Relaxed structures: TaBGe2

In TaBGe2, one Ge atom in 18 (7-fold site) was replaced by P or Ga. All runs used one cell of 36 atoms, in which the atoms and the lattice relaxed.

P substituting for Ge (7-fold site) in TaBGe2 (P3m1), 1 in 18, relaxed in r2SCAN (VASP):
{"group": "R3m", "cell": {"a": 11.321, "c": 16.567}, "sites": [["B", "3a", 0, 0, 0.0149], ["B", "3a", 0, 0, 0.3472], ["B", "3a", 0, 0, 0.6835], ["B", "18c", 0.0002, 0.3328, 0.0146], ["Ge", "3a", 0, 0, 0.2169], ["Ge", "3a", 0, 0, 0.5522], ["Ge", "9b", 0.1103, 0.2206, 0.4758], ["Ge", "9b", 0.1105, 0.2209, 0.8101], ["Ge", "9b", 0.1107, 0.5554, 0.8089], ["Ge", "18c", 0.0007, 0.3319, 0.5511], ["P", "3a", 0, 0, 0.8929], ["Ta", "9b", 0.1107, 0.2214, 0.653], ["Ta", "9b", 0.1107, 0.2214, 0.9836], ["Ta", "9b", 0.1111, 0.2222, 0.3182]]}

P substituting for Ge (7-fold site) in TaBGe2 (P3m1), 1 in 18, relaxed in PBEsol (Quantum ESPRESSO):
{"group": "R3m", "cell": {"a": 11.202, "c": 16.429}, "sites": [["B", "3a", 0, 0, 0.0207], ["B", "3a", 0, 0, 0.3549], ["B", "3a", 0, 0, 0.6841], ["B", "18c", 0.0003, 0.3328, 0.3518], ["Ge", "3a", 0, 0, 0.5504], ["Ge", "3a", 0, 0, 0.8856], ["Ge", "9b", 0.1099, 0.2198, 0.1407], ["Ge", "9b", 0.1101, 0.555, 0.1393], ["Ge", "9b", 0.1103, 0.2206, 0.806], ["Ge", "18c", 0.0011, 0.3356, 0.5514], ["P", "3a", 0, 0, 0.2273], ["Ta", "9b", 0.1102, 0.2204, 0.3155], ["Ta", "9b", 0.1107, 0.2214, 0.9848], ["Ta", "9b", 0.111, 0.5555, 0.3163]]}

Ga substituting for Ge (7-fold site) in TaBGe2 (P3m1), 1 in 18, relaxed in r2SCAN (VASP) (doubtful):
{"group": "R3m", "cell": {"a": 11.351, "c": 16.563}, "sites": [["B", "3a", 0, 0, 0.014], ["B", "3a", 0, 0, 0.3486], ["B", "3a", 0, 0, 0.6819], ["B", "18c", 0.0001, 0.3332, 0.3484], ["Ga", "3a", 0, 0, 0.8837], ["Ge", "3a", 0, 0, 0.2183], ["Ge", "3a", 0, 0, 0.5514], ["Ge", "9b", 0.1097, 0.2195, 0.8112], ["Ge", "9b", 0.1107, 0.2215, 0.1426], ["Ge", "9b", 0.1108, 0.5554, 0.1436], ["Ge", "18c", 0.0011, 0.3342, 0.8846], ["Ta", "9b", 0.1108, 0.5554, 0.3184], ["Ta", "9b", 0.1111, 0.2221, 0.9842], ["Ta", "9b", 0.1111, 0.2222, 0.3182]]}

Ga substituting for Ge (7-fold site) in TaBGe2 (P3m1), 1 in 18, relaxed in PBEsol (Quantum ESPRESSO):
{"group": "R3m", "cell": {"a": 11.233, "c": 16.419}, "sites": [["B", "3a", 0, 0, 0.02], ["B", "3a", 0, 0, 0.3503], ["B", "3a", 0, 0, 0.686], ["B", "18c", 0, 0.3332, 0.6858], ["Ga", "3a", 0, 0, 0.2173], ["Ge", "3a", 0, 0, 0.5521], ["Ge", "3a", 0, 0, 0.8855], ["Ge", "9b", 0.1097, 0.2194, 0.1414], ["Ge", "9b", 0.1107, 0.2213, 0.4728], ["Ge", "9b", 0.111, 0.5555, 0.4739], ["Ge", "18c", 0.0001, 0.3324, 0.5517], ["Ta", "9b", 0.1108, 0.5554, 0.9826], ["Ta", "9b", 0.1109, 0.5554, 0.6503], ["Ta", "9b", 0.1111, 0.2221, 0.6503]]}
